Relaxed structures: PuIr3B2

In PuIr3B2, one Ir atom in 18 was replaced by Fe or Pd. All runs used one cell of 36 atoms, in which the atoms and the lattice relaxed.

Pd substituting for Ir in PuIr3B2 (P6/mmm), 1 in 18, spin-polarized, relaxed in PBEsol:
{"group": "C2/m", "cell": {"a": 13.198, "b": 9.565, "c": 8.151, "beta": 112.57}, "sites": [["B", "8j", 0.0824, 0.3316, 0.4157], ["B", "8j", 0.0852, 0.1623, 0.9151], ["B", "8j", 0.2481, 0.3315, 0.2498], ["Ir", "2d", 0, 0.5, 0.5], ["Ir", "4e", 0.25, 0.25, 0], ["Ir", "4f", 0.25, 0.25, 0.5], ["Ir", "4i", 0.1641, 0.5, 0.3356], ["Ir", "4i", 0.1722, 0, 0.8282], ["Ir", "8j", 0.0825, 0.2488, 0.1643], ["Ir", "8j", 0.0833, 0.2493, 0.6667], ["Pd", "2a", 0, 0, 0], ["Pu", "4i", 0.0828, 0.5, 0.9167], ["Pu", "4i", 0.083, 0, 0.4168], ["Pu", "4i", 0.2491, 0.5, 0.751]]}
